Crystal record: SrSnSe2 (Pmc21)

This crystal was modelled from SrSnS2 (Cm) by replacing S by Se, then relaxing it anew from a structure of space group Pmc21.

Structure relaxed by r2SCAN in the program VASP. Also run on that structure: the hybrid HSE06 (VASP). Relaxed separately: PBEsol (VASP) and the machine-learned potential MACE-MPA-0.

Computing times, on virtual CPUs of a shared Intel Xeon server
Method | k-points | One run
r2SCAN (VASP) | 6×6×2 | not given
PBEsol (VASP) | 6×6×2 | not given
GLLB-SC (GPAW) | 6×6×2 | 2.1 min on 2 CPUs
TASK (GPAW) | 6×6×2 | 4 min on 4 CPUs
HSE06 (VASP) | 3×3×1 | not given
MACE-MPA-0 | n/a | under 1 s on 1 CPU
One run is the wall time to compute the 8-atom cell from scratch, at fixed geometry with those k-points, plus any analysis of its bands, orbitals and charges, which differs between methods.

Property | r2SCAN | HSE06 | PBEsol | MACE-MPA-0
Band gap (eV) | 0.45 | 0.56 | 0.14 | n/a
Formation energy (eV/atom) | −1.400 | n/a | −1.249 | −1.257
Volume per atom (Å³) | 30.19 | n/a | 28.73 | 30.24
Bulk modulus (GPa) | 35 | n/a | 38 | 34
Harmonic-mean electron mass (m_e) | 0.166 | n/a | n/a | n/a
Harmonic-mean hole mass (m_e) | 0.14 | n/a | n/a | n/a
Shear modulus (GPa) | 18 | n/a | 20 | 17

In r2SCAN the gap is direct; the valence edge is mainly Se p and Sn s; the conduction edge is mainly Sn p. TASK in the program GPAW disagrees on the band gap, giving 0.84 eV.

At 0 K, PBEsol finds no imaginary vibration at the zone centre. In r2SCAN another structure, of space group Cm, lies 3 meV/atom lower.

data_SrSnSe2
_symmetry_space_group_name_H-M 'Pmc21'
_symmetry_Int_Tables_number 26
_cell_length_a 4.342
_cell_length_b 4.441
_cell_length_c 12.524
_cell_angle_alpha 90
_cell_angle_beta 90
_cell_angle_gamma 90
loop_
_atom_site_label
_atom_site_fract_x
_atom_site_fract_y
_atom_site_fract_z
Se1 0 0.0651 0.238
Se2 0.5 0.5089 0.47
Sr1 0 0.0115 0.4866
Sn1 0.5 0.4828 0.2487

Sr has 6 Se at 3.10 to 3.17 Å; Sn has 6 Se at 2.77 to 3.49 Å.